Crystal record: Hf2TiSe4Te2 (Cm)

The starting structure is that of HfSe2 (P-3m1), with 1/3 of the Se replaced by Te and 1/3 of the Hf replaced by Ti in one ordered arrangement.

Method
VASP relaxed the cell in r2SCAN+D3(BJ), with PBE PAW potentials (Ti_sv, Se, Te, Hf_pv), a 500 eV cutoff, Gaussian smearing of 0.1 eV. A copy was also relaxed with rev-vdW-DF2 (VASP).

Computing times, on virtual CPUs of a shared Intel Xeon server
Method | k-points | One run
r2SCAN+D3(BJ) (VASP) | 8×5×8 | not given
r2SCAN+D3(BJ) (GPAW) | 8×5×8 | 12 min on 8 CPUs
rev-vdW-DF2 (VASP) | 8×5×8 | not given
r2SCAN+rVV10 (VASP) | 8×5×8 | not given
MS-B86bl (VASP) | 8×5×8 | not given
HSE12 (VASP) | 5×3×5 | not given
HSE06+D3(BJ) (VASP) | 5×3×5 | not given
PBEsol+DMFT (w2dynamics) | 10×6×10 | not given
One run is the wall time to compute the 9-atom cell from scratch, at fixed geometry with those k-points, plus any analysis of its bands, orbitals and charges, which differs between methods. DMFT's k-points and times are for primitive cells, which can have fewer atoms, and one run covers its bands and all the iterations of its loop.

The density of states is a broadened average over interpolated bands, and can be 20% or more from the value at the Fermi level itself.

Structure
The crystal is monoclinic (Cm). Its primitive cell in extended XYZ format, in Å:
9
Lattice="0 3.7475 0 -0.0118 0 6.4281 9.7592 -1.8737 -0.0185" pbc="T T T"
Ti 0.04 0 6.354
Se 7.663 1.874 4.872
Se 4.316 0 4.831
Se 2.124 0 1.471
Se 0.998 1.874 4.873
Te 8.761 0 1.687
Te 5.397 1.874 1.755
Hf 6.507 0 6.309
Hf 3.159 1.874 6.344

Properties
Formation energy (eV/atom): r2SCAN+D3(BJ) gives −1.282, rev-vdW-DF2 gives −1.105
Volume per atom (Å³): r2SCAN+D3(BJ) gives 26.12, rev-vdW-DF2 gives 25.66
Density of states at E_F (states/eV per atom): r2SCAN+D3(BJ) gives 0.20, rev-vdW-DF2 gives 0.28

It has no band gap in r2SCAN+D3(BJ). Dynamical mean-field theory (PBEsol+DMFT in w2dynamics; U = 3.7 eV and J = 0.57 eV on Ti d; a static U of 3 eV on Se p and 2 eV on Te p) describes the paramagnet at 600 K. Such results depend on U and J, and some true Mott insulators stay metals. The paramagnet is a Fermi liquid. It has a mass enhancement of 1.1 and no large unscreened d moment.